Computed properties of Ga3Al3NP5 (Pmm2)

Ga3Al3NP5 was built from Ga3Al3NAs5 (Pmm2; itself made from AlAs by substitution) by replacing As by P.

How was it computed?
VASP relaxed the cell in PBE, with PBE PAW potentials (N, Al, P, Ga_d), a 520 eV cutoff, Gaussian smearing of 0.1 eV. That geometry also served for the hybrid HSE06@PBE (GPAW). A copy was also relaxed with the machine-learned potential PET-OMAD-S.

Computing times, on virtual CPUs of a shared server
Method | k-points | One run
PBE (VASP) | 6×6×2 | not given
HSE06@PBE (GPAW) | 4×4×1 | 4 min on 2 CPUs
PET-OMAD-S | n/a | under 1 s on 1 CPU
One run is the wall time to compute the 12-atom cell from scratch, at fixed geometry with those k-points, plus any analysis of its bands, orbitals and charges, which differs between methods.

The formation energy's elemental references include orthorhombic P.

What does the calculation predict?
Property | Method and value
Band gap (eV) | PBE gives 1.15, HSE06@PBE gives 1.87
Formation energy (eV/atom) | PBE gives −0.425, PET-OMAD-S gives −0.415
Volume per atom (Å³) | PBE gives 19.15, PET-OMAD-S gives 18.57
Bulk modulus (GPa) | PET-OMAD-S gives 90
Harmonic-mean hole mass (m_e) | PBE gives 0.29

In PBE the gap is direct; the valence edge is mainly P p.

What is known of its stability?
At 0 K, PET-OMAD-S finds no imaginary vibration in a supercell of 48 atoms.

Where are the atoms?
data_Ga3Al3NP5
_symmetry_space_group_name_H-M 'Pmm2'
_symmetry_Int_Tables_number 25
_cell_length_a 3.793
_cell_length_b 3.793
_cell_length_c 15.971
_cell_angle_alpha 90
_cell_angle_beta 90
_cell_angle_gamma 90
loop_
_atom_site_label
_atom_site_fract_x
_atom_site_fract_y
_atom_site_fract_z
N1 0.5 0 0.9167
Al1 0 0 0.6812
Al2 0.5 0.5 0.5047
Al3 0.5 0.5 0.1522
Ga1 0 0 0.9773
Ga2 0.5 0.5 0.8561
Ga3 0 0 0.3285
P1 0 0.5 0.7686
P2 0.5 0 0.5929
P3 0 0.5 0.4168
P4 0.5 0 0.2402
P5 0 0.5 0.0649

Al has 4 P at 2.35 to 2.36 Å.